BaLaIr (P3m1)

BaLaIr was modelled from SrLaIr (P3m1) by replacing Sr by Ba.

The geometry is from r2SCAN (our DFT code, 500 eV cutoff) under symmetry constraints. Values from the hybrid HSE06 (our DFT code) follow a separate relaxation.

Computing times, on virtual CPUs of a shared AMD EPYC server
Method | k-points | One run
r2SCAN (our DFT code) | 11×11×6 | 62 s on 1 CPU
TPSS (VASP) | 11×11×6 | not given
HSE06 (our DFT code) | 9×9×5 | 1.9 min on 4 CPUs
One run is the wall time to compute the 3-atom cell from scratch, at fixed geometry with those k-points, plus any analysis of its bands, orbitals and charges, which differs between methods.

The plasma energy is the unscreened one, from the bands' slopes on the Fermi surface, which was sampled on a fine grid of its own, and not on the k-mesh. It is not the plasmon's energy, which is shifted by transitions between bands. Among metals that have been measured, Drude fits to optical data mostly come within 10% of such values for simple and noble metals. They are up to about 40% lower for transition metals and their compounds, and lower still for strongly correlated ones. The mean over directions is a root mean square. Spin-orbit coupling can matter with Ir: in tests on metals with 5d elements, it lowered the plasma energy by 5% typically and 17% at most. The resistivity is only the part that phonons cause in a perfect, ordered crystal, by the Boltzmann equation with harmonic phonons and no thermal expansion. In tests, half of 74 compounds measured 1.1 to 2 times r2SCAN's value, or 1.2 to 2.1 times PBEsol's, in part from their defects. A quarter measured more, carbides often several times as much, and a few about a third less than was computed. Spin-orbit coupling is left out, and can matter with Ir: in tests with Ta, W, Re, Ir and Pt, leaving it out put the resistivity 4 to 36% low. The mean over directions is the inverse of the mean conductivity, and is near a polycrystal's value. HSE06 tends to make a metal's bands too wide and its moments too large, so a GGA is often nearer to measurement.

data_BaLaIr
_symmetry_space_group_name_H-M 'P3m1'
_symmetry_Int_Tables_number 156
_cell_length_a 4.329
_cell_length_b 4.329
_cell_length_c 7.22
_cell_angle_alpha 90
_cell_angle_beta 90
_cell_angle_gamma 120
loop_
_atom_site_label
_atom_site_fract_x
_atom_site_fract_y
_atom_site_fract_z
Ba1 0 0 0.0076
La1 0.3333 0.6667 0.448
Ir1 0.6667 0.3333 0.2684

At 0 K, r2SCAN finds no imaginary vibration in a supercell of 96 atoms.

Property | r2SCAN | HSE06
Formation energy (eV/atom) | −0.462 | −0.442
Volume per atom (Å³) | 39.05 | 39.09
Resistivity from phonons at 300 K (mean over directions), in μΩ cm | 36.0 | n/a
Drude plasma energy (mean over directions), in eV | 2.66 | n/a

It has no band gap in r2SCAN. It has none in HSE06 either. Local-orbital vdW-DF-C09 in the program SIESTA disagrees on the volume per atom, giving 34.28 Å³. SOGGA in the program VASP disagrees on the formation energy, giving −0.258 eV/atom.